Orthorhombic Ca4Ni6O13 from first principles

The starting structure is that of Ca4Al6O12S (I-43m), with Al replaced by Ni, and S replaced by O.

VASP relaxed the atoms and the lattice in PBE+U, with PBE PAW potentials (O, Ca_pv, Ni_pv), a 520 eV cutoff, Gaussian smearing of 0.05 eV, U = 6.2 eV on Ni d and 4×4×4 k-points along the computed cell's own vectors. r2SCAN was run once at that geometry, with no U, from the same starting spins. The spins are collinear and spin–orbit coupling is left out, so no moment has an orbital part. An atom's moment is the part within a sphere round it, so the atoms' moments needn't add up to the cell's. In a test, such moments on V to Ni lay typically 0.2 to 0.4 μB from measured ordered moments. In a test, a search of spin orders like the one below ended with antiparallel spins for three in four known antiferromagnets, and with parallel ones for seven in eight ferromagnets.

Computing times, on virtual CPUs of a shared server
Method | k-points | Work | Runs | Total CPU time
PBE+U (VASP) | 4×4×4 | 1 cell of 23 atoms, relaxed | 14 | 15 h
r2SCAN (VASP) | 4×4×4 | 1 cell of 23 atoms, fixed geometry | 1 | 2.4 h
A total includes any relaxation, mostly from another method's geometry, and further runs for band edges, spin states, other properties or references, whose cells and meshes can differ.

A machine-learned potential finds that the relaxed structure, once disturbed, distorts and gains about 12 meV per atom or more. The relaxed crystal lies within 0.1 Å of the higher symmetry I-43m. In a test of crystals so near a higher symmetry, about one in twenty had stopped over 1 meV per atom short of its minimum. The PBE+U formation energy is against the pure elements, each relaxed by the same method but with no U on Ni. It includes the fitted corrections of Wang et al. (2021) that the Materials Project uses: −0.687 eV for each O and −2.541 eV for each Ni. In a test on known compounds, such values lay typically 0.05 eV per atom from measured enthalpies, and over 0.18 in one case of ten. It doesn't show whether the crystal is stable against other compounds.

The crystal is orthorhombic (Fmm2). Its 23-atom cell in fractional coordinates:
a, b, c = 7.803, 7.807, 7.803 Å; α, β, γ = 109.45°, 109.5°, 109.45°
O 0.7237 0.259 0.2591
O 0.2612 0.724 0.2612
O 0.2763 0.5375 0.5377
O 0.5377 0.5375 0.2763
O 0.4647 0.741 0
O 0 0.741 0.4647
O 0.5371 0.276 0.5371
O 0.7373 0 0.4624
O 0.4624 0 0.7373
O 0.7389 0.4625 0.0002
O 0.2591 0.259 0.7237
O 0.0002 0.4625 0.7389
O 0.0007 0 0.0007
Ca 0.6996 0 0.9988
Ca 0.9988 0 0.6996
Ca 0.0001 0.6999 0.0001
Ca 0.3001 0.3001 0.3001
Ni 0.2499 0.749 0.4993
Ni 0.7502 0.251 0.5008
Ni 0.7509 0.5 0.2509
Ni 0.2509 0.5 0.7509
Ni 0.4993 0.749 0.2499
Ni 0.5008 0.251 0.7502

Spin moments in μB, in the same order of atoms:
PBE+U: 0.32 0.00 0.00 0.00 −0.32 0.32 0.00 0.00 0.00 0.00 −0.32 0.00 0.00 0.00 0.00 0.00 0.00 2.05 2.05 2.07 −2.07 −2.05 −2.05
r2SCAN: 0.39 0.00 −0.01 0.01 −0.39 0.39 0.00 0.00 0.00 0.01 −0.39 −0.01 0.00 0.00 0.00 0.00 0.00 1.83 1.83 1.86 −1.86 −1.83 −1.83

Net spin moment of the 23-atom cell: PBE+U gives 0.00 μB, r2SCAN gives 0.00 μB
Formation energy: PBE+U gives −1.654 eV/atom
Volume: PBE+U gives 15.91 Å³ per atom

In PBE+U the state given has antiparallel spins that cancel, and a gap at the computed k-points. Its spins started with sizes of 3 μB on Ni. The crystal was first relaxed from a start with parallel spins, and two other patterns of signs were then tried at that geometry. The lower lay 77 meV per atom of Ni below the first state, so it was relaxed in its turn and is the one given. The first had parallel spins, with a net moment of 18.00 μB for this cell. An order that wasn't tried may lie lower. The relaxation kept the symmetry of the atoms and their starting spins. Any distortions of under 0.02 Å were then averaged out. The crystal started in the space group I-43m and ended in Fmm2. That change may belong to this one state at 0 K, and need not be seen in a sample.